Relaxed structures: FeB

Films of FeB with (001) faces were cut to different thicknesses. Each has the bulk's composition, and bare surfaces. The in-plane lattice was held at the bulk's, and all atoms relaxed.

The (001) surface of FeB (Pnma), 4.0 Å film, spin-polarized, relaxed in PBEsol (VASP):
8
Lattice="5.3176 0 0 0 2.9392 0 0 0 15.9397" pbc="T T F"
B 5.04 2.204 6.542
Fe 3.588 0.735 6.603
B 0.332 0.735 7.074
Fe 1.674 2.204 7.451
Fe 4.333 2.204 8.488
B 2.991 0.735 8.866
Fe 0.93 0.735 9.337
B 2.381 2.204 9.398

The (001) surface of FeB (Pnma), 5.9 Å film, spin-polarized, relaxed in PBEsol (VASP):
12
Lattice="5.3176 0 0 0 2.9392 0 0 0 17.9186" pbc="T T F"
B 5.089 2.204 6.517
Fe 3.661 0.735 6.59
B 0.321 0.735 7.114
Fe 1.701 2.204 7.452
B 2.86 0.735 8.496
Fe 4.393 2.204 8.505
Fe 0.925 0.735 9.413
B 2.458 2.204 9.422
Fe 3.617 0.735 10.466
B 4.997 2.204 10.805
Fe 1.657 2.204 11.329
B 0.228 0.735 11.401

The (001) surface of FeB (Pnma), 7.9 Å film, spin-polarized, relaxed in PBEsol (VASP):
16
Lattice="5.3176 0 0 0 2.9392 0 0 0 19.8976" pbc="T T F"
B 5.069 2.204 6.489
Fe 3.645 0.735 6.58
B 0.304 0.735 7.088
Fe 1.668 2.204 7.447
B 2.835 0.735 8.472
Fe 4.368 2.204 8.481
Fe 0.925 0.735 9.434
B 2.456 2.204 9.409
Fe 3.583 0.735 10.463
B 5.115 2.204 10.488
B 0.177 0.735 11.426
Fe 1.709 2.204 11.417
Fe 4.327 2.204 12.45
B 2.963 0.735 12.81
Fe 0.986 0.735 13.318
B 2.41 2.204 13.408
